Relaxed structures: VRuCo2

In VRuCo2, every Co atom was replaced by Ni or Cu. Each began in the structure of VRuCo2, and the atoms and the lattice relaxed within its symmetry.

VRuCo2 (P4/mmm), relaxed in LDA (VASP):
{"group": "P4/mmm", "cell": {"a": 3.529, "c": 3.575}, "sites": [["Co", "2e", 0, 0.5, 0.5], ["Ru", "1c", 0.5, 0.5, 0], ["V", "1a", 0, 0, 0]]}

VRuCo2 (P4/mmm), relaxed in SOGGA (VASP):
{"group": "P4/mmm", "cell": {"a": 3.547, "c": 3.593}, "sites": [["Co", "2e", 0, 0.5, 0.5], ["Ru", "1c", 0.5, 0.5, 0], ["V", "1a", 0, 0, 0]]}

VRuCo2 (P4/mmm), relaxed in rSCAN (GPAW):
{"group": "P4/mmm", "cell": {"a": 3.568, "c": 3.63}, "sites": [["Co", "2e", 0, 0.5, 0.5], ["Ru", "1c", 0.5, 0.5, 0], ["V", "1a", 0, 0, 0]]}

VRuNi2 (P4/mmm), relaxed in PBEsol (our DFT code):
{"group": "P4/mmm", "cell": {"a": 3.527, "c": 3.731}, "sites": [["Ni", "2e", 0, 0.5, 0.5], ["Ru", "1c", 0.5, 0.5, 0], ["V", "1a", 0, 0, 0]]}

VRuNi2 (P4/mmm), relaxed in SOGGA (VASP):
{"group": "P4/mmm", "cell": {"a": 3.519, "c": 3.72}, "sites": [["Ni", "2e", 0, 0.5, 0.5], ["Ru", "1c", 0.5, 0.5, 0], ["V", "1a", 0, 0, 0]]}

VRuNi2 (P4/mmm), relaxed in HSE06 (our DFT code):
{"group": "P4/mmm", "cell": {"a": 3.515, "c": 3.753}, "sites": [["Ni", "2e", 0, 0.5, 0.5], ["Ru", "1c", 0.5, 0.5, 0], ["V", "1a", 0, 0, 0]]}

VRuNi2 (P4/mmm), relaxed in HISS (our DFT code):
{"group": "P4/mmm", "cell": {"a": 3.498, "c": 3.739}, "sites": [["Ni", "2e", 0, 0.5, 0.5], ["Ru", "1c", 0.5, 0.5, 0], ["V", "1a", 0, 0, 0]]}

VRuCu2 (P4/mmm), relaxed in r2SCAN (our DFT code):
{"group": "P4/mmm", "cell": {"a": 3.478, "c": 4.089}, "sites": [["Cu", "2e", 0, 0.5, 0.5], ["Ru", "1c", 0.5, 0.5, 0], ["V", "1a", 0, 0, 0]]}

VRuCu2 (P4/mmm), relaxed in PBEsol (our DFT code):
{"group": "P4/mmm", "cell": {"a": 3.471, "c": 4.047}, "sites": [["Cu", "2e", 0, 0.5, 0.5], ["Ru", "1c", 0.5, 0.5, 0], ["V", "1a", 0, 0, 0]]}

VRuCu2 (P4/mmm), relaxed in LDA (VASP):
{"group": "P4/mmm", "cell": {"a": 3.44, "c": 4.024}, "sites": [["Cu", "2e", 0, 0.5, 0.5], ["Ru", "1c", 0.5, 0.5, 0], ["V", "1a", 0, 0, 0]]}

VRuCu2 (P4/mmm), relaxed in SOGGA (VASP):
{"group": "P4/mmm", "cell": {"a": 3.467, "c": 4.03}, "sites": [["Cu", "2e", 0, 0.5, 0.5], ["Ru", "1c", 0.5, 0.5, 0], ["V", "1a", 0, 0, 0]]}

VRuCu2 (P4/mmm), relaxed in rSCAN (GPAW):
{"group": "P4/mmm", "cell": {"a": 3.481, "c": 4.096}, "sites": [["Cu", "2e", 0, 0.5, 0.5], ["Ru", "1c", 0.5, 0.5, 0], ["V", "1a", 0, 0, 0]]}

VRuCu2 (P4/mmm), relaxed in HSE06 (our DFT code):
{"group": "P4/mmm", "cell": {"a": 3.452, "c": 4.164}, "sites": [["Cu", "2e", 0, 0.5, 0.5], ["Ru", "1c", 0.5, 0.5, 0], ["V", "1a", 0, 0, 0]]}

VRuCu2 (P4/mmm), relaxed in HISS (our DFT code):
{"group": "P4/mmm", "cell": {"a": 3.432, "c": 4.179}, "sites": [["Cu", "2e", 0, 0.5, 0.5], ["Ru", "1c", 0.5, 0.5, 0], ["V", "1a", 0, 0, 0]]}
